Relaxed structures: Zn3SeTe2

In Zn3SeTe2, every Zn atom was replaced by Mg, Cd or Hg. Each began in the structure of Zn3SeTe2, and the atoms and the lattice relaxed within its symmetry.

Mg3SeTe2 (P3m1), relaxed in PBEsol (VASP):
{"group": "P3m1", "cell": {"a": 4.431, "c": 10.885}, "sites": [["Mg", "1a", 0, 0, 0.1837], ["Mg", "1b", "1/3", "2/3", 0.4839], ["Mg", "1c", "2/3", "1/3", 0.8335], ["Se", "1a", 0, 0, 0.4198], ["Te", "1b", "1/3", "2/3", 0.7398], ["Te", "1c", "2/3", "1/3", 0.0893]]}
